Relaxed structures: Zn6SeSTe4

In Zn6SeSTe4, every Zn atom was replaced by Mg, Cd or Hg. Each began in the structure of Zn6SeSTe4, and the atoms and the lattice relaxed within its symmetry.

Zn6SeSTe4 (C222), relaxed in r2SCAN (VASP):
{"group": "C222", "cell": {"a": 5.937, "b": 17.653, "c": 5.937}, "sites": [["S", "2b", 0, 0.5, 0], ["Se", "2d", 0, 0, 0.5], ["Te", "4g", 0, 0.1617, 0], ["Te", "4h", 0, 0.3395, 0.5], ["Zn", "4k", 0.25, 0.25, 0.2539], ["Zn", "8l", 0.243, 0.4278, 0.758]]}

Zn6SeSTe4 (C222), relaxed in PBE+D3(BJ) (SIESTA):
{"group": "C222", "cell": {"a": 5.971, "b": 17.741, "c": 5.97}, "sites": [["S", "2b", 0, 0.5, 0], ["Se", "2d", 0, 0, 0.5], ["Te", "4g", 0, 0.1616, 0], ["Te", "4h", 0, 0.3402, 0.5], ["Zn", "4k", 0.25, 0.25, 0.2549], ["Zn", "8l", 0.2423, 0.4287, 0.7599]]}

Mg6SeSTe4 (C222), relaxed in PBE (VASP):
{"group": "C222", "cell": {"a": 6.303, "b": 18.696, "c": 6.302}, "sites": [["Mg", "4k", 0.25, 0.25, 0.253], ["Mg", "8l", 0.2428, 0.4299, 0.7583], ["S", "2b", 0, 0.5, 0], ["Se", "2d", 0, 0, 0.5], ["Te", "4g", 0, 0.1604, 0], ["Te", "4h", 0, 0.3407, 0.5]]}

Mg6SeSTe4 (C222), relaxed in PBE+D3(BJ) (SIESTA):
{"group": "C222", "cell": {"a": 6.281, "b": 18.379, "c": 6.283}, "sites": [["Mg", "4k", 0.25, 0.25, 0.2539], ["Mg", "8l", 0.2434, 0.4301, 0.7585], ["S", "2b", 0, 0.5, 0], ["Se", "2d", 0, 0, 0.5], ["Te", "4g", 0, 0.1604, 0], ["Te", "4h", 0, 0.3412, 0.5]]}

Cd6SeSTe4 (C222), relaxed in PBE (VASP):
{"group": "C222", "cell": {"a": 6.446, "b": 19.222, "c": 6.447}, "sites": [["Cd", "4k", 0.25, 0.25, 0.2466], ["Cd", "8l", 0.244, 0.073, 0.7423], ["S", "2d", 0, 0, 0.5], ["Se", "2b", 0, 0.5, 0], ["Te", "4g", 0, 0.1608, 0], ["Te", "4h", 0, 0.338, 0.5]]}

Cd6SeSTe4 (C222), relaxed in PBE+D3(BJ) (SIESTA):
{"group": "C222", "cell": {"a": 6.375, "b": 18.924, "c": 6.372}, "sites": [["Cd", "4k", 0.25, 0.25, 0.2545], ["Cd", "8l", 0.244, 0.4277, 0.7586], ["S", "2b", 0, 0.5, 0], ["Se", "2d", 0, 0, 0.5], ["Te", "4g", 0, 0.162, 0], ["Te", "4h", 0, 0.3399, 0.5]]}

Hg6SeSTe4 (C222), relaxed in PBE (VASP):
{"group": "C222", "cell": {"a": 6.495, "b": 19.384, "c": 6.497}, "sites": [["Hg", "4k", 0.25, 0.25, 0.2458], ["Hg", "8l", 0.2445, 0.0741, 0.742], ["S", "2d", 0, 0, 0.5], ["Se", "2b", 0, 0.5, 0], ["Te", "4g", 0, 0.1611, 0], ["Te", "4h", 0, 0.3374, 0.5]]}

Hg6SeSTe4 (C222), relaxed in PBE+D3(BJ) (SIESTA):
{"group": "C222", "cell": {"a": 6.414, "b": 19.016, "c": 6.423}, "sites": [["Hg", "4k", 0.25, 0.25, 0.2559], ["Hg", "8l", 0.2448, 0.4268, 0.7595], ["S", "2b", 0, 0.5, 0], ["Se", "2d", 0, 0, 0.5], ["Te", "4g", 0, 0.1627, 0], ["Te", "4h", 0, 0.3398, 0.5]]}
